Relaxed structures: In3PAs2

The amount of Fe in In3PAs2 was varied, by putting it in place of one In atom (site 3 of 6) in cells of 48, 24 and 12 atoms. In each cell the atoms and the lattice relaxed.

In3PAs2 (Pm), relaxed in r2SCAN-L (VASP):
{"group": "Pm", "cell": {"a": 7.414, "b": 4.285, "c": 10.483, "beta": 90.06}, "sites": [["As", "1a", 0.0033, 0, 0.0037], ["As", "1a", 0.6663, 0, 0.3333], ["As", "1b", 0.4965, 0.5, 0.9972], ["As", "1b", 0.8351, 0.5, 0.667], ["In", "1a", 0.0079, 0, 0.2564], ["In", "1a", 0.3321, 0, 0.9077], ["In", "1a", 0.6601, 0, 0.5855], ["In", "1b", 0.1725, 0.5, 0.5813], ["In", "1b", 0.4931, 0.5, 0.25], ["In", "1b", 0.8341, 0.5, 0.9192], ["P", "1a", 0.331, 0, 0.6627], ["P", "1b", 0.168, 0.5, 0.336]]}

Fe substituting for In (site 3 of 6) in In3PAs2 (Pm), 4.17% Fe, spin-polarized, relaxed in r2SCAN (our DFT code):
48
Lattice="-7.3691 8.5082 -0.0057 -7.3691 -8.5082 -0.0057 7.3771 0 10.4314" pbc="T T T"
As -3.682 -2.131 0.024
As -14.54 0 0.001
As -3.682 2.131 0.024
As -11.171 -1.983 0.082
As -11.171 1.983 0.082
In -8.545 -6.406 0.825
In -8.642 -2.115 0.838
In -8.642 2.115 0.838
In -8.545 6.406 0.825
In -4.91 -4.278 0.944
In -4.91 4.278 0.944
Fe -12.291 0 0.979
In -4.922 0 0.951
P -12.289 0 3.344
P -4.925 -4.254 3.504
As -8.588 -2.133 3.47
As -1.206 -2.124 3.463
P -4.927 0 3.51
As -8.588 2.133 3.47
As -1.206 2.124 3.463
P -4.925 4.254 3.504
In -6.078 -6.407 4.326
In -2.502 -4.242 4.331
In -9.889 0 4.29
In -2.496 0 4.32
In -2.502 4.242 4.331
In -6.078 6.407 4.326
In -6.099 -2.128 4.363
In -6.099 2.128 4.363
P -6.131 -2.129 6.927
P 1.251 -2.116 6.901
As -9.82 0 6.935
P -6.131 2.129 6.927
P 1.251 2.116 6.901
As -2.465 -4.235 6.967
As -2.459 0 6.953
As -2.465 4.235 6.967
In 0.059 -4.241 7.747
In 0.059 4.241 7.747
In 3.643 -2.126 7.82
In -7.304 0 7.78
In 0.058 0 7.753
In 3.643 2.126 7.82
In -3.742 -2.109 7.862
In -3.742 2.109 7.862
As 0.024 -4.232 10.384
As 0.022 0 10.39
As 0.024 4.232 10.384

Fe substituting for In (site 3 of 6) in In3PAs2 (Pm), 4.17% Fe, spin-polarized, relaxed in PBEsol (our DFT code):
48
Lattice="-7.3367 8.4729 -0.0087 -7.3367 -8.4729 -0.0087 7.349 0 10.391" pbc="T T T"
As -3.662 -2.119 0.021
As -14.42 0 0.004
As -3.662 2.119 0.021
As -11.155 -1.934 0.097
As -11.155 1.934 0.097
In -8.496 -6.392 0.813
In -8.62 -2.109 0.83
In -8.62 2.109 0.83
In -8.496 6.392 0.813
In -4.883 -4.263 0.938
In -4.883 4.263 0.938
Fe -12.236 0 0.985
In -4.907 0 0.951
P -12.231 0 3.283
As -1.194 -2.113 3.446
As -1.194 2.113 3.446
P -4.903 -4.237 3.488
As -8.551 -2.126 3.454
P -4.905 0 3.496
As -8.551 2.126 3.454
P -4.903 4.237 3.488
In -6.041 -6.391 4.299
In -2.492 -4.22 4.312
In -6.069 -2.119 4.343
In -9.855 0 4.263
In -2.484 0 4.301
In -6.069 2.119 4.343
In -2.492 4.22 4.312
In -6.041 6.391 4.299
As -2.451 -4.215 6.94
P -6.099 -2.119 6.897
P 1.249 -2.105 6.866
As -9.771 0 6.901
As -2.447 0 6.928
P -6.099 2.119 6.897
P 1.249 2.105 6.866
As -2.451 4.215 6.94
In 0.067 -4.223 7.709
In -7.267 0 7.748
In 0.063 0 7.717
In 0.067 4.223 7.709
In -3.724 -2.101 7.841
In 3.627 -2.116 7.786
In -3.724 2.101 7.841
In 3.627 2.116 7.786
As 0.028 -4.213 10.338
As 0.018 0 10.345
As 0.028 4.213 10.338

Fe substituting for In (site 3 of 6) in In3PAs2 (Pm), 8.33% Fe, spin-polarized, relaxed in r2SCAN (our DFT code):
24
Lattice="0 -8.489 0 7.3547 -4.2445 0.0009 0.0013 -4.2445 10.3723" pbc="T T T"
As 0.16 -8.489 0.014
As 3.586 -10.486 0.095
As 3.586 -6.492 0.095
In 6.128 -10.624 0.826
In 6.128 -6.354 0.826
In 2.46 -4.244 0.931
Fe 2.441 -8.489 0.975
P 2.439 -8.489 3.338
As 6.14 -10.609 3.456
As 6.14 -6.369 3.456
P 2.441 -4.244 3.483
In 4.857 -12.733 4.302
In 1.283 -10.595 4.305
In 4.835 -8.489 4.295
In 1.283 -6.383 4.305
As 4.897 -12.733 6.925
P 1.242 -10.607 6.87
P 1.242 -6.371 6.87
As 4.886 -8.489 6.95
In 0.056 -8.489 7.707
In 0.066 -4.244 7.729
In 3.618 -10.626 7.823
In 3.618 -6.352 7.823
As 0.025 -8.489 10.33

Fe substituting for In (site 3 of 6) in In3PAs2 (Pm), 8.33% Fe, spin-polarized, relaxed in PBEsol (our DFT code) (doubtful):
24
Lattice="0 -8.3986 0 7.2758 -4.1993 0.0007 0.0009 -4.1993 10.3514" pbc="T T T"
As 0.257 -8.399 0.029
As 3.496 -10.292 0.114
As 3.496 -6.505 0.114
In 6.055 -10.522 0.831
In 6.055 -6.275 0.831
In 2.442 -4.199 0.932
Fe 2.41 -8.399 0.987
P 2.416 -8.399 3.235
As 6.078 -10.488 3.446
As 6.078 -6.309 3.446
P 2.41 -4.199 3.467
In 4.804 -12.598 4.289
In 1.287 -10.462 4.292
In 4.754 -8.399 4.304
In 1.287 -6.336 4.292
P 1.232 -10.495 6.844
P 1.232 -6.302 6.844
As 4.842 -12.598 6.9
As 4.833 -8.399 6.953
In 0.058 -8.399 7.684
In 0.074 -4.199 7.727
In 3.574 -10.518 7.833
In 3.574 -6.279 7.833
As 0.022 -8.399 10.296

Fe substituting for In (site 3 of 6) in In3PAs2 (Pm), 8.33% Fe, spin-polarized, relaxed in r2SCAN0 (our DFT code):
24
Lattice="0 -8.4379 0 7.3117 -4.219 -0.0001 -0.0001 -4.219 10.3284" pbc="T T T"
As 0.132 -8.438 0.005
As 3.58 -10.449 0.08
As 3.58 -6.426 0.08
In 6.096 -10.554 0.83
In 6.096 -6.322 0.83
In 2.438 -4.219 0.932
Fe 2.427 -8.438 0.958
As 6.104 -10.545 3.442
P 2.426 -8.438 3.351
As 6.104 -6.331 3.442
P 2.426 -4.219 3.471
In 4.83 -12.657 4.284
In 1.27 -10.534 4.293
In 4.813 -8.438 4.28
In 1.27 -6.341 4.293
P 1.232 -10.543 6.843
P 1.232 -6.332 6.843
As 4.868 -12.657 6.892
As 4.858 -8.438 6.914
In 0.052 -8.438 7.678
In 0.061 -4.219 7.693
In 3.598 -10.561 7.781
In 3.598 -6.315 7.781
As 0.023 -8.438 10.287

Fe substituting for In (site 3 of 6) in In3PAs2 (Pm), 8.33% Fe, spin-polarized, relaxed in HSE06 (our DFT code):
24
Lattice="0 -8.488 0 7.3553 -4.244 0.0002 0.0003 -4.244 10.3848" pbc="T T T"
As 0.143 -8.488 0.007
As 3.596 -10.503 0.086
As 3.596 -6.474 0.086
In 6.132 -10.618 0.832
In 6.132 -6.358 0.832
In 2.454 -4.244 0.939
Fe 2.442 -8.488 0.972
P 2.439 -8.488 3.363
As 6.141 -10.608 3.46
As 6.141 -6.368 3.46
P 2.44 -4.244 3.49
In 4.857 -12.732 4.306
In 1.281 -10.596 4.315
In 4.837 -8.488 4.301
In 1.281 -6.38 4.315
As 4.898 -12.732 6.93
P 1.24 -10.606 6.879
P 1.24 -6.37 6.879
As 4.887 -8.488 6.954
In 0.056 -8.488 7.717
In 0.065 -4.244 7.735
In 3.617 -10.624 7.825
In 3.617 -6.352 7.825
As 0.024 -8.488 10.342

Fe substituting for In (site 3 of 6) in In3PAs2 (Pm), 16.7% Fe, spin-polarized, relaxed in r2SCAN (our DFT code):
12
Lattice="0 -4.2171 0 -7.2821 0 -0.0082 -0.0115 0 -10.2953" pbc="T T T"
As -7.12 0 -10.29
As -3.84 -2.109 -10.128
In -1.238 -2.109 -9.491
Fe -4.856 0 -9.363
P -4.858 0 -7.021
As -1.2 -2.109 -6.868
In -5.983 -2.109 -6.071
In -2.498 0 -6.029
P -6.057 -2.109 -3.506
As -2.461 0 -3.388
In -7.224 0 -2.637
In -3.725 -2.109 -2.479

Fe substituting for In (site 3 of 6) in In3PAs2 (Pm), 16.7% Fe, spin-polarized, relaxed in PBEsol (our DFT code):
12
Lattice="0 -4.1887 0 -7.2081 0 0.0003 0.0004 0 -10.2007" pbc="T T T"
As -6.961 0 -10.162
As -3.848 -2.094 -9.978
In -1.215 -2.094 -9.417
Fe -4.761 0 -9.282
P -4.819 0 -7.031
As -1.191 -2.094 -6.801
In -5.903 -2.094 -6.026
In -2.492 0 -5.974
P -5.99 -2.094 -3.475
As -2.443 0 -3.338
In -7.14 0 -2.601
In -3.691 -2.094 -2.419
